Relaxed structures: NaLa2TaO6

Shear strain was applied to NaLa2TaO6 between [010] and [001]. The strain is the decrease of the right angle between them, in hundredths of a radian. Only the atoms relaxed in the strained cells.

NaLa2TaO6 (P21/c), +1.5% shear strain between [010] and [001], relaxed in HSE06 (VASP):
{"group": "P-1", "cell": {"a": 5.683, "b": 5.972, "c": 8.198, "alpha": 90.7, "beta": 90.93, "gamma": 90.48}, "sites": [["La", "2i", 0.0168, 0.4407, 0.2438], ["La", "2i", 0.481, 0.9419, 0.255], ["Na", "1a", 0, 0, 0], ["Na", "1h", 0.5, 0.5, 0.5], ["O", "2i", 0.121, 0.944, 0.7252], ["O", "2i", 0.1677, 0.7252, 0.4249], ["O", "2i", 0.216, 0.6751, 0.0522], ["O", "2i", 0.285, 0.1754, 0.4486], ["O", "2i", 0.3318, 0.2247, 0.0737], ["O", "2i", 0.3783, 0.4417, 0.7745], ["Ta", "1b", 0, 0, 0.5], ["Ta", "1e", 0.5, 0.5, 0]]}

NaLa2TaO6 (P21/c), +1.5% shear strain between [010] and [001], relaxed in PBEsol (VASP):
{"group": "P-1", "cell": {"a": 5.658, "b": 5.961, "c": 8.133, "alpha": 90.7, "beta": 91.05, "gamma": 90.48}, "sites": [["La", "2i", 0.0173, 0.4388, 0.2438], ["La", "2i", 0.4805, 0.9402, 0.2551], ["Na", "1a", 0, 0, 0], ["Na", "1h", 0.5, 0.5, 0.5], ["O", "2i", 0.1216, 0.9446, 0.7277], ["O", "2i", 0.169, 0.7236, 0.4252], ["O", "2i", 0.2135, 0.6754, 0.0522], ["O", "2i", 0.2874, 0.1759, 0.4485], ["O", "2i", 0.3309, 0.2231, 0.0737], ["O", "2i", 0.3775, 0.4421, 0.7721], ["Ta", "1b", 0, 0, 0.5], ["Ta", "1e", 0.5, 0.5, 0]]}

NaLa2TaO6 (P21/c), +1.5% shear strain between [010] and [001], relaxed in r2SCAN (VASP):
{"group": "P-1", "cell": {"a": 5.691, "b": 5.971, "c": 8.161, "alpha": 90.7, "beta": 90.86, "gamma": 90.48}, "sites": [["La", "2i", 0.0154, 0.4403, 0.2451], ["La", "2i", 0.4824, 0.9418, 0.2539], ["Na", "1a", 0, 0, 0], ["Na", "1h", 0.5, 0.5, 0.5], ["O", "2i", 0.1168, 0.9492, 0.7285], ["O", "2i", 0.1691, 0.7222, 0.4298], ["O", "2i", 0.2144, 0.6754, 0.0518], ["O", "2i", 0.2864, 0.1759, 0.4489], ["O", "2i", 0.3307, 0.2217, 0.0691], ["O", "2i", 0.3824, 0.4466, 0.7713], ["Ta", "1b", 0, 0, 0.5], ["Ta", "1e", 0.5, 0.5, 0]]}

NaLa2TaO6 (P21/c), +3% shear strain between [010] and [001], relaxed in HSE06 (VASP):
{"group": "P-1", "cell": {"a": 5.683, "b": 5.973, "c": 8.199, "alpha": 91.41, "beta": 90.93, "gamma": 90.97}, "sites": [["La", "2i", 0.0153, 0.44, 0.2428], ["La", "2i", 0.4796, 0.9427, 0.2545], ["Na", "1a", 0, 0, 0], ["Na", "1h", 0.5, 0.5, 0.5], ["O", "2i", 0.1209, 0.9448, 0.7251], ["O", "2i", 0.1675, 0.7256, 0.4238], ["O", "2i", 0.2162, 0.6747, 0.0521], ["O", "2i", 0.2855, 0.1756, 0.4489], ["O", "2i", 0.3314, 0.2245, 0.073], ["O", "2i", 0.3782, 0.4403, 0.7744], ["Ta", "1b", 0, 0, 0.5], ["Ta", "1e", 0.5, 0.5, 0]]}

NaLa2TaO6 (P21/c), +3% shear strain between [010] and [001], relaxed in PBEsol (VASP):
{"group": "P-1", "cell": {"a": 5.658, "b": 5.961, "c": 8.134, "alpha": 91.41, "beta": 91.05, "gamma": 90.96}, "sites": [["La", "2i", 0.0159, 0.4382, 0.2432], ["La", "2i", 0.4794, 0.9411, 0.2546], ["Na", "1a", 0, 0, 0], ["Na", "1h", 0.5, 0.5, 0.5], ["O", "2i", 0.1211, 0.9458, 0.7276], ["O", "2i", 0.1689, 0.7239, 0.4245], ["O", "2i", 0.2137, 0.675, 0.0524], ["O", "2i", 0.2878, 0.1761, 0.4488], ["O", "2i", 0.3309, 0.2229, 0.0731], ["O", "2i", 0.3771, 0.4406, 0.772], ["Ta", "1b", 0, 0, 0.5], ["Ta", "1e", 0.5, 0.5, 0]]}

NaLa2TaO6 (P21/c), +3% shear strain between [010] and [001], relaxed in r2SCAN (VASP):
{"group": "P-1", "cell": {"a": 5.691, "b": 5.972, "c": 8.162, "alpha": 91.41, "beta": 90.86, "gamma": 90.97}, "sites": [["La", "2i", 0.014, 0.4398, 0.2445], ["La", "2i", 0.4816, 0.943, 0.2535], ["Na", "1a", 0, 0, 0], ["Na", "1h", 0.5, 0.5, 0.5], ["O", "2i", 0.1162, 0.9503, 0.7285], ["O", "2i", 0.169, 0.7225, 0.4292], ["O", "2i", 0.2147, 0.675, 0.052], ["O", "2i", 0.2869, 0.1761, 0.4494], ["O", "2i", 0.3306, 0.2214, 0.0685], ["O", "2i", 0.3821, 0.4452, 0.7712], ["Ta", "1b", 0, 0, 0.5], ["Ta", "1e", 0.5, 0.5, 0]]}

NaLa2TaO6 (P21/c), +4.5% shear strain between [010] and [001], relaxed in HSE06 (VASP):
{"group": "P-1", "cell": {"a": 5.684, "b": 5.974, "c": 8.199, "alpha": 92.11, "beta": 90.92, "gamma": 91.45}, "sites": [["La", "2i", 0.0139, 0.4394, 0.2421], ["La", "2i", 0.4787, 0.9436, 0.2542], ["Na", "1a", 0, 0, 0], ["Na", "1h", 0.5, 0.5, 0.5], ["O", "2i", 0.1203, 0.9459, 0.725], ["O", "2i", 0.1671, 0.7257, 0.4232], ["O", "2i", 0.2165, 0.6744, 0.0524], ["O", "2i", 0.2862, 0.1756, 0.4496], ["O", "2i", 0.3312, 0.2243, 0.0724], ["O", "2i", 0.378, 0.439, 0.7743], ["Ta", "1b", 0, 0, 0.5], ["Ta", "1e", 0.5, 0.5, 0]]}

NaLa2TaO6 (P21/c), +4.5% shear strain between [010] and [001], relaxed in PBEsol (VASP):
{"group": "P-1", "cell": {"a": 5.658, "b": 5.962, "c": 8.135, "alpha": 92.11, "beta": 91.04, "gamma": 91.45}, "sites": [["La", "2i", 0.0145, 0.4376, 0.2424], ["La", "2i", 0.4785, 0.9421, 0.2542], ["Na", "1a", 0, 0, 0], ["Na", "1h", 0.5, 0.5, 0.5], ["O", "2i", 0.1206, 0.9468, 0.7275], ["O", "2i", 0.1688, 0.7242, 0.4238], ["O", "2i", 0.214, 0.6747, 0.0525], ["O", "2i", 0.2884, 0.1762, 0.4494], ["O", "2i", 0.3308, 0.2227, 0.0726], ["O", "2i", 0.3767, 0.4391, 0.7719], ["Ta", "1b", 0, 0, 0.5], ["Ta", "1e", 0.5, 0.5, 0]]}

NaLa2TaO6 (P21/c), +4.5% shear strain between [010] and [001], relaxed in r2SCAN (VASP):
{"group": "P-1", "cell": {"a": 5.691, "b": 5.973, "c": 8.162, "alpha": 92.11, "beta": 90.85, "gamma": 91.45}, "sites": [["La", "2i", 0.0128, 0.4393, 0.2438], ["La", "2i", 0.4807, 0.9441, 0.2532], ["Na", "1a", 0, 0, 0], ["Na", "1h", 0.5, 0.5, 0.5], ["O", "2i", 0.1156, 0.9513, 0.7284], ["O", "2i", 0.169, 0.7228, 0.4286], ["O", "2i", 0.215, 0.6747, 0.0522], ["O", "2i", 0.2875, 0.1763, 0.45], ["O", "2i", 0.3304, 0.2213, 0.0681], ["O", "2i", 0.3818, 0.4436, 0.7711], ["Ta", "1b", 0, 0, 0.5], ["Ta", "1e", 0.5, 0.5, 0]]}
